InB3Sb4 (P-43m)

This crystal was built from AlB3N4 (P-43m; itself made from BN by substitution) by replacing Al by In, then replacing N by Sb.

We optimised the atoms and lattice with plane-wave PBEsol in Quantum ESPRESSO, keeping the symmetry. For comparison we relaxed it with the machine-learned potential PET-MAD-S 1.6, r2SCAN+D4 (VASP) and RPBE+D3 (VASP).

Computing times, on virtual CPUs of a shared server
Method | k-points | One run
PBEsol (Quantum ESPRESSO) | 5×5×5 | 2.3 min on 1 CPU
RPBE+D3 (VASP) | 5×5×5 | not given
r2SCAN+D4 (VASP) | 5×5×5 | not given
HSE06 (VASP) | 3×3×3 | not given
PET-MAD-S 1.6 | n/a | under 1 s on 1 CPU
One run is the wall time to compute the 8-atom cell from scratch, at fixed geometry with those k-points, plus any analysis of its bands, orbitals and charges, which differs between methods.

Property | PBEsol | PET-MAD-S 1.6 | r2SCAN+D4 | RPBE+D3
Formation energy (eV/atom) | 0.524 | 0.444 | 0.466 | 0.491
Volume per atom (Å³) | 21.60 | 21.91 | 21.93 | 22.40
Bulk modulus (GPa) | 79 | 79 | 81 | 75
Highest TO phonon at Γ (cm⁻¹) | 523 | 536 | 523 | 507

It has no band gap in PBEsol.

At 0 K, PBEsol finds no imaginary vibration at the zone centre. In PBEsol it is unstable against its elements.

The crystal is cubic (P-43m). Its primitive cell in POSCAR format:
InB3Sb4
1.0
5.5701 0 0
0 5.5701 0
0 0 5.5701
B Sb In
3 4 1
Direct
0.5 0 0
0 0 0.5
0 0.5 0
0.772 0.228 0.228
0.228 0.228 0.772
0.772 0.772 0.772
0.228 0.772 0.228
0.5 0.5 0.5

In has 4 Sb at 2.62 Å; B has 4 Sb at 2.35 Å.